Relaxed structures: Hf8C3N3

Biaxial strain was applied to Hf8C3N3 in the (001) plane. Positive strain is tensile. Indices refer to the conventional cell of the ordered crystal (C2/m). On the tetragonal axes of the simpler crystal in which C and N aren't told apart, (001) is of the type {101}. The atoms and the rest of the lattice relaxed, so that the only stress is the imposed one.

Hf8C3N3 (C2/m), relaxed in PBEsol (VASP):
{"group": "C2/m", "cell": {"a": 10.205, "b": 4.532, "c": 9.059, "beta": 116.34}, "sites": [["C", "2c", 0, 0, 0.5], ["C", "4i", 0.2484, 0, 0.3717], ["Hf", "2b", 0, 0.5, 0], ["Hf", "2d", 0, 0.5, 0.5], ["Hf", "4i", 0.0013, 0, 0.7505], ["Hf", "4i", 0.2371, 0, 0.1197], ["Hf", "4i", 0.24, 0, 0.6197], ["N", "2a", 0, 0, 0], ["N", "4i", 0.2481, 0.5, 0.1212]]}

Hf8C3N3 (C2/m), -2% biaxial strain in the (001) plane, relaxed in r2SCAN (VASP):
{"group": "C2/m", "cell": {"a": 10.054, "b": 4.468, "c": 9.204, "beta": 115.59}, "sites": [["C", "2c", 0, 0, 0.5], ["C", "4i", 0.2471, 0, 0.3691], ["Hf", "2b", 0, 0.5, 0], ["Hf", "2d", 0, 0.5, 0.5], ["Hf", "4i", 0.0017, 0, 0.7494], ["Hf", "4i", 0.2389, 0, 0.1219], ["Hf", "4i", 0.2414, 0, 0.6186], ["N", "2a", 0, 0, 0], ["N", "4i", 0.248, 0.5, 0.1211]]}

Hf8C3N3 (C2/m), -2% biaxial strain in the (001) plane, relaxed in PBEsol (VASP):
{"group": "C2/m", "cell": {"a": 10.001, "b": 4.442, "c": 9.134, "beta": 115.48}, "sites": [["C", "2c", 0, 0, 0.5], ["C", "4i", 0.2476, 0, 0.37], ["Hf", "2b", 0, 0.5, 0], ["Hf", "2d", 0, 0.5, 0.5], ["Hf", "4i", 0.002, 0, 0.7498], ["Hf", "4i", 0.2384, 0, 0.121], ["Hf", "4i", 0.2417, 0, 0.6195], ["N", "2a", 0, 0, 0], ["N", "4i", 0.2483, 0.5, 0.1218]]}

Hf8C3N3 (C2/m), -1% biaxial strain in the (001) plane, relaxed in r2SCAN (VASP):
{"group": "C2/m", "cell": {"a": 10.157, "b": 4.514, "c": 9.157, "beta": 115.95}, "sites": [["C", "2c", 0, 0, 0.5], ["C", "4i", 0.2475, 0, 0.37], ["Hf", "2b", 0, 0.5, 0], ["Hf", "2d", 0, 0.5, 0.5], ["Hf", "4i", 0.0014, 0, 0.7498], ["Hf", "4i", 0.2382, 0, 0.1212], ["Hf", "4i", 0.2404, 0, 0.6187], ["N", "2a", 0, 0, 0], ["N", "4i", 0.2478, 0.5, 0.1208]]}

Hf8C3N3 (C2/m), -1% biaxial strain in the (001) plane, relaxed in PBEsol (VASP):
{"group": "C2/m", "cell": {"a": 10.103, "b": 4.487, "c": 9.097, "beta": 115.91}, "sites": [["C", "2c", 0, 0, 0.5], ["C", "4i", 0.2479, 0, 0.3708], ["Hf", "2b", 0, 0.5, 0], ["Hf", "2d", 0, 0.5, 0.5], ["Hf", "4i", 0.0017, 0, 0.7501], ["Hf", "4i", 0.2378, 0, 0.1203], ["Hf", "4i", 0.2408, 0, 0.6195], ["N", "2a", 0, 0, 0], ["N", "4i", 0.2482, 0.5, 0.1215]]}

Hf8C3N3 (C2/m), +1% biaxial strain in the (001) plane, relaxed in r2SCAN (VASP):
{"group": "C2/m", "cell": {"a": 10.362, "b": 4.605, "c": 9.063, "beta": 116.69}, "sites": [["C", "2c", 0, 0, 0.5], ["C", "4i", 0.2488, 0, 0.3724], ["Hf", "2b", 0, 0.5, 0], ["Hf", "2d", 0, 0.5, 0.5], ["Hf", "4i", 0.0003, 0, 0.7507], ["Hf", "4i", 0.2373, 0, 0.1199], ["Hf", "4i", 0.2388, 0, 0.6195], ["N", "2a", 0, 0, 0], ["N", "4i", 0.2474, 0.5, 0.1199]]}

Hf8C3N3 (C2/m), +1% biaxial strain in the (001) plane, relaxed in PBEsol (VASP):
{"group": "C2/m", "cell": {"a": 10.307, "b": 4.578, "c": 9.029, "beta": 116.77}, "sites": [["C", "2c", 0, 0, 0.5], ["C", "4i", 0.249, 0, 0.3728], ["Hf", "2b", 0, 0.5, 0], ["Hf", "2d", 0, 0.5, 0.5], ["Hf", "4i", 0.0008, 0, 0.7508], ["Hf", "4i", 0.2366, 0, 0.1192], ["Hf", "4i", 0.2393, 0, 0.62], ["N", "2a", 0, 0, 0], ["N", "4i", 0.2479, 0.5, 0.1208]]}

Hf8C3N3 (C2/m), +2% biaxial strain in the (001) plane, relaxed in r2SCAN (VASP):
{"group": "C2/m", "cell": {"a": 10.465, "b": 4.65, "c": 9.033, "beta": 117.07}, "sites": [["C", "2c", 0, 0, 0.5], ["C", "4i", 0.2495, 0, 0.3734], ["Hf", "2b", 0, 0.5, 0], ["Hf", "2d", 0, 0.5, 0.5], ["Hf", "4i", 0.0004, 0, 0.249], ["Hf", "4i", 0.2369, 0, 0.1194], ["Hf", "4i", 0.2381, 0, 0.62], ["N", "2a", 0, 0, 0], ["N", "4i", 0.2469, 0.5, 0.1194]]}

Hf8C3N3 (C2/m), +2% biaxial strain in the (001) plane, relaxed in PBEsol (VASP):
{"group": "C2/m", "cell": {"a": 10.409, "b": 4.623, "c": 9.006, "beta": 117.19}, "sites": [["C", "2c", 0, 0, 0.5], ["C", "4i", 0.2496, 0, 0.3737], ["Hf", "2b", 0, 0.5, 0], ["Hf", "2d", 0, 0.5, 0.5], ["Hf", "4i", 0.0003, 0, 0.751], ["Hf", "4i", 0.2361, 0, 0.1187], ["Hf", "4i", 0.2385, 0, 0.6203], ["N", "2a", 0, 0, 0], ["N", "4i", 0.2475, 0.5, 0.1202]]}

Hf8C3N3 (C2/m), +2% biaxial strain in the (001) plane, other dimensions held, relaxed in r2SCAN (VASP):
{"group": "C2/m", "cell": {"a": 10.465, "b": 4.65, "c": 9.139, "beta": 116.75}, "sites": [["C", "2c", 0, 0, 0.5], ["C", "4i", 0.2488, 0, 0.3723], ["Hf", "2b", 0, 0.5, 0], ["Hf", "2d", 0, 0.5, 0.5], ["Hf", "4i", 0, 0, 0.7505], ["Hf", "4i", 0.2362, 0, 0.1195], ["Hf", "4i", 0.2378, 0, 0.6189], ["N", "2a", 0, 0, 0], ["N", "4i", 0.2471, 0.5, 0.1195]]}

Hf8C3N3 (C2/m), +2% biaxial strain in the (001) plane, other dimensions held, relaxed in PBEsol (VASP):
{"group": "C2/m", "cell": {"a": 10.409, "b": 4.623, "c": 9.095, "beta": 116.79}, "sites": [["C", "2c", 0, 0, 0.5], ["C", "4i", 0.249, 0, 0.3727], ["Hf", "2b", 0, 0.5, 0], ["Hf", "2d", 0, 0.5, 0.5], ["Hf", "4i", 0.0005, 0, 0.7506], ["Hf", "4i", 0.2355, 0, 0.1187], ["Hf", "4i", 0.2382, 0, 0.6194], ["N", "2a", 0, 0, 0], ["N", "4i", 0.2477, 0.5, 0.1205]]}
